Relaxed structures: PbSiGe2

Shear strain was applied to PbSiGe2 between [100] and [001]. The strain is the decrease of the right angle between them, in hundredths of a radian. Indices refer to the conventional cell of the ordered crystal (P-4m2). On the cubic axes of the simpler crystal in which Si and Pb aren't told apart, [001] is of the type <100> and [100] is of the type <110>. Only the atoms relaxed in the strained cells.

PbSiGe2 (P-4m2), +1.5% shear strain between [100] and [001], relaxed in PBEsol (GPAW):
{"group": "Pm", "cell": {"a": 4.152, "b": 4.152, "c": 6.005, "beta": 90.86}, "sites": [["Ge", "1a", 0.4958, 0, 0.7812], ["Ge", "1b", 0.0007, 0.5, 0.2188], ["Pb", "1b", 0.5048, 0.5, 0.5001], ["Si", "1a", 0.9987, 0, 0]]}

PbSiGe2 (P-4m2), +3% shear strain between [100] and [001], relaxed in PBEsol (GPAW):
{"group": "Pm", "cell": {"a": 4.152, "b": 4.152, "c": 6.006, "beta": 91.72}, "sites": [["Ge", "1a", 0.4912, 0, 0.781], ["Ge", "1b", 0.0018, 0.5, 0.2187], ["Pb", "1b", 0.51, 0.5, 0.5003], ["Si", "1a", 0.997, 0, 0.9999]]}

PbSiGe2 (P-4m2), +4.5% shear strain between [100] and [001], relaxed in PBEsol (GPAW):
{"group": "Pm", "cell": {"a": 4.153, "b": 4.152, "c": 6.006, "beta": 92.58}, "sites": [["Ge", "1a", 0.4867, 0, 0.7808], ["Ge", "1b", 0.0029, 0.5, 0.2187], ["Pb", "1b", 0.5151, 0.5, 0.5006], ["Si", "1a", 0.9953, 0, 0.9999]]}
